Relaxed structures: SrCaS2

Biaxial strain was applied to SrCaS2 in the (001) plane. Positive strain is tensile. The atoms and the rest of the lattice relaxed, so that the only stress is the imposed one.

SrCaS2 (P4/mmm), relaxed in WC (GPAW):
{"group": "P4/mmm", "cell": {"a": 4.119, "c": 5.822}, "sites": [["Ca", "1d", 0.5, 0.5, 0.5], ["S", "1b", 0, 0, 0.5], ["S", "1c", 0.5, 0.5, 0], ["Sr", "1a", 0, 0, 0]]}

SrCaS2 (P4/mmm), relaxed in r2SCAN+D3(BJ) (VASP):
{"group": "P4/mmm", "cell": {"a": 4.141, "c": 5.854}, "sites": [["Ca", "1d", 0.5, 0.5, 0.5], ["S", "1b", 0, 0, 0.5], ["S", "1c", 0.5, 0.5, 0], ["Sr", "1a", 0, 0, 0]]}

SrCaS2 (P4/mmm), -1.5% biaxial strain in the (001) plane, relaxed in r2SCAN (VASP):
{"group": "P4/mmm", "cell": {"a": 4.103, "c": 5.917}, "sites": [["Ca", "1d", 0.5, 0.5, 0.5], ["S", "1b", 0, 0, 0.5], ["S", "1c", 0.5, 0.5, 0], ["Sr", "1a", 0, 0, 0]]}

SrCaS2 (P4/mmm), -1.5% biaxial strain in the (001) plane, relaxed in PBEsol (Quantum ESPRESSO):
{"group": "P4/mmm", "cell": {"a": 4.048, "c": 5.836}, "sites": [["Ca", "1d", 0.5, 0.5, 0.5], ["S", "1b", 0, 0, 0.5], ["S", "1c", 0.5, 0.5, 0], ["Sr", "1a", 0, 0, 0]]}

SrCaS2 (P4/mmm), -1.5% biaxial strain in the (001) plane, relaxed in WC (GPAW):
{"group": "P4/mmm", "cell": {"a": 4.057, "c": 5.85}, "sites": [["Ca", "1d", 0.5, 0.5, 0.5], ["S", "1b", 0, 0, 0.5], ["S", "1c", 0.5, 0.5, 0], ["Sr", "1a", 0, 0, 0]]}

SrCaS2 (P4/mmm), -1.5% biaxial strain in the (001) plane, relaxed in r2SCAN+D3(BJ) (VASP):
{"group": "P4/mmm", "cell": {"a": 4.078, "c": 5.88}, "sites": [["Ca", "1d", 0.5, 0.5, 0.5], ["S", "1b", 0, 0, 0.5], ["S", "1c", 0.5, 0.5, 0], ["Sr", "1a", 0, 0, 0]]}

SrCaS2 (P4/mmm), +1.5% biaxial strain in the (001) plane, relaxed in r2SCAN (VASP):
{"group": "P4/mmm", "cell": {"a": 4.228, "c": 5.86}, "sites": [["Ca", "1d", 0.5, 0.5, 0.5], ["S", "1b", 0, 0, 0.5], ["S", "1c", 0.5, 0.5, 0], ["Sr", "1a", 0, 0, 0]]}

SrCaS2 (P4/mmm), +1.5% biaxial strain in the (001) plane, relaxed in PBEsol (Quantum ESPRESSO):
{"group": "P4/mmm", "cell": {"a": 4.171, "c": 5.782}, "sites": [["Ca", "1d", 0.5, 0.5, 0.5], ["S", "1b", 0, 0, 0.5], ["S", "1c", 0.5, 0.5, 0], ["Sr", "1a", 0, 0, 0]]}

SrCaS2 (P4/mmm), +1.5% biaxial strain in the (001) plane, relaxed in WC (GPAW):
{"group": "P4/mmm", "cell": {"a": 4.181, "c": 5.795}, "sites": [["Ca", "1d", 0.5, 0.5, 0.5], ["S", "1b", 0, 0, 0.5], ["S", "1c", 0.5, 0.5, 0], ["Sr", "1a", 0, 0, 0]]}

SrCaS2 (P4/mmm), +1.5% biaxial strain in the (001) plane, relaxed in r2SCAN+D3(BJ) (VASP):
{"group": "P4/mmm", "cell": {"a": 4.203, "c": 5.829}, "sites": [["Ca", "1d", 0.5, 0.5, 0.5], ["S", "1b", 0, 0, 0.5], ["S", "1c", 0.5, 0.5, 0], ["Sr", "1a", 0, 0, 0]]}

SrCaS2 (P4/mmm), +3% biaxial strain in the (001) plane, relaxed in r2SCAN (VASP):
{"group": "P4/mmm", "cell": {"a": 4.29, "c": 5.832}, "sites": [["Ca", "1d", 0.5, 0.5, 0.5], ["S", "1b", 0, 0, 0.5], ["S", "1c", 0.5, 0.5, 0], ["Sr", "1a", 0, 0, 0]]}

SrCaS2 (P4/mmm), +3% biaxial strain in the (001) plane, relaxed in PBEsol (Quantum ESPRESSO):
{"group": "P4/mmm", "cell": {"a": 4.233, "c": 5.757}, "sites": [["Ca", "1d", 0.5, 0.5, 0.5], ["S", "1b", 0, 0, 0.5], ["S", "1c", 0.5, 0.5, 0], ["Sr", "1a", 0, 0, 0]]}

SrCaS2 (P4/mmm), +3% biaxial strain in the (001) plane, relaxed in WC (GPAW):
{"group": "P4/mmm", "cell": {"a": 4.242, "c": 5.769}, "sites": [["Ca", "1d", 0.5, 0.5, 0.5], ["S", "1b", 0, 0, 0.5], ["S", "1c", 0.5, 0.5, 0], ["Sr", "1a", 0, 0, 0]]}

SrCaS2 (P4/mmm), +3% biaxial strain in the (001) plane, relaxed in r2SCAN+D3(BJ) (VASP):
{"group": "P4/mmm", "cell": {"a": 4.265, "c": 5.805}, "sites": [["Ca", "1d", 0.5, 0.5, 0.5], ["S", "1b", 0, 0, 0.5], ["S", "1c", 0.5, 0.5, 0], ["Sr", "1a", 0, 0, 0]]}

SrCaS2 (P4/mmm), +3% biaxial strain in the (001) plane, other dimensions held, relaxed in r2SCAN (VASP):
{"group": "P4/mmm", "cell": {"a": 4.29, "c": 5.888}, "sites": [["Ca", "1d", 0.5, 0.5, 0.5], ["S", "1b", 0, 0, 0.5], ["S", "1c", 0.5, 0.5, 0], ["Sr", "1a", 0, 0, 0]]}

SrCaS2 (P4/mmm), +3% biaxial strain in the (001) plane, other dimensions held, relaxed in PBEsol (Quantum ESPRESSO):
{"group": "P4/mmm", "cell": {"a": 4.233, "c": 5.809}, "sites": [["Ca", "1d", 0.5, 0.5, 0.5], ["S", "1b", 0, 0, 0.5], ["S", "1c", 0.5, 0.5, 0], ["Sr", "1a", 0, 0, 0]]}

SrCaS2 (P4/mmm), +3% biaxial strain in the (001) plane, other dimensions held, relaxed in WC (GPAW):
{"group": "P4/mmm", "cell": {"a": 4.242, "c": 5.822}, "sites": [["Ca", "1d", 0.5, 0.5, 0.5], ["S", "1b", 0, 0, 0.5], ["S", "1c", 0.5, 0.5, 0], ["Sr", "1a", 0, 0, 0]]}

SrCaS2 (P4/mmm), +3% biaxial strain in the (001) plane, other dimensions held, relaxed in r2SCAN+D3(BJ) (VASP):
{"group": "P4/mmm", "cell": {"a": 4.265, "c": 5.854}, "sites": [["Ca", "1d", 0.5, 0.5, 0.5], ["S", "1b", 0, 0, 0.5], ["S", "1c", 0.5, 0.5, 0], ["Sr", "1a", 0, 0, 0]]}
